Relaxed structures: Nb2Ru3Sn2

In Nb2Ru3Sn2, every Ru atom was replaced by Fe or Os. Each began in the structure of Nb2Ru3Sn2, and the atoms and the lattice relaxed within its symmetry.

Nb2Ru3Sn2 (R3m), relaxed in BEEF-vdW (VASP):
{"group": "R3m", "cell": {"a": 4.476, "c": 21.702}, "sites": [["Nb", "3a", 0, 0, 0.0001], ["Nb", "3a", 0, 0, 0.5071], ["Ru", "3a", 0, 0, 0.1283], ["Ru", "3a", 0, 0, 0.3811], ["Ru", "3a", 0, 0, 0.8765], ["Sn", "3a", 0, 0, 0.2577], ["Sn", "3a", 0, 0, 0.7461]]}

Nb2Ru3Sn2 (R3m), relaxed in AM05 (VASP):
{"group": "R3m", "cell": {"a": 4.416, "c": 21.392}, "sites": [["Nb", "3a", 0, 0, 0.5074], ["Nb", "3a", 0, 0, 0], ["Ru", "3a", 0, 0, 0.1282], ["Ru", "3a", 0, 0, 0.3813], ["Ru", "3a", 0, 0, 0.8762], ["Sn", "3a", 0, 0, 0.2577], ["Sn", "3a", 0, 0, 0.7461]]}

Nb2Fe3Sn2 (R3m), relaxed in HSE06 (VASP):
{"group": "R3m", "cell": {"a": 4.237, "c": 20.555}, "sites": [["Fe", "3a", 0, 0, 0.1247], ["Fe", "3a", 0, 0, 0.6181], ["Fe", "3a", 0, 0, 0.8718], ["Nb", "3a", 0, 0, 0.0001], ["Nb", "3a", 0, 0, 0.493], ["Sn", "3a", 0, 0, 0.2528], ["Sn", "3a", 0, 0, 0.7427]]}

Nb2Fe3Sn2 (R3m), relaxed in PBEsol (GPAW):
{"group": "R3m", "cell": {"a": 4.245, "c": 20.579}, "sites": [["Fe", "3a", 0, 0, 0.128], ["Fe", "3a", 0, 0, 0.3815], ["Fe", "3a", 0, 0, 0.8757], ["Nb", "3a", 0, 0, 0.0003], ["Nb", "3a", 0, 0, 0.5067], ["Sn", "3a", 0, 0, 0.2569], ["Sn", "3a", 0, 0, 0.7477]]}

Nb2Fe3Sn2 (R3m), relaxed in BEEF-vdW (VASP):
{"group": "R3m", "cell": {"a": 4.302, "c": 20.865}, "sites": [["Fe", "3a", 0, 0, 0.1281], ["Fe", "3a", 0, 0, 0.3815], ["Fe", "3a", 0, 0, 0.8757], ["Nb", "3a", 0, 0, 0.0004], ["Nb", "3a", 0, 0, 0.5066], ["Sn", "3a", 0, 0, 0.2569], ["Sn", "3a", 0, 0, 0.7477]]}

Nb2Fe3Sn2 (R3m), relaxed in AM05 (VASP):
{"group": "R3m", "cell": {"a": 4.246, "c": 20.581}, "sites": [["Fe", "3a", 0, 0, 0.128], ["Fe", "3a", 0, 0, 0.3816], ["Fe", "3a", 0, 0, 0.8756], ["Nb", "3a", 0, 0, 0.0003], ["Nb", "3a", 0, 0, 0.5067], ["Sn", "3a", 0, 0, 0.2568], ["Sn", "3a", 0, 0, 0.7478]]}

Nb2Os3Sn2 (R3m), relaxed in BEEF-vdW (VASP):
{"group": "R3m", "cell": {"a": 4.497, "c": 21.825}, "sites": [["Nb", "3a", 0, 0, 0.5073], ["Nb", "3a", 0, 0, 0.9998], ["Os", "3a", 0, 0, 0.1285], ["Os", "3a", 0, 0, 0.3812], ["Os", "3a", 0, 0, 0.8767], ["Sn", "3a", 0, 0, 0.2582], ["Sn", "3a", 0, 0, 0.7451]]}

Nb2Os3Sn2 (R3m), relaxed in AM05 (VASP):
{"group": "R3m", "cell": {"a": 4.444, "c": 21.547}, "sites": [["Nb", "3a", 0, 0, 0.0003], ["Nb", "3a", 0, 0, 0.4922], ["Os", "3a", 0, 0, 0.1236], ["Os", "3a", 0, 0, 0.6186], ["Os", "3a", 0, 0, 0.8716], ["Sn", "3a", 0, 0, 0.255], ["Sn", "3a", 0, 0, 0.7418]]}
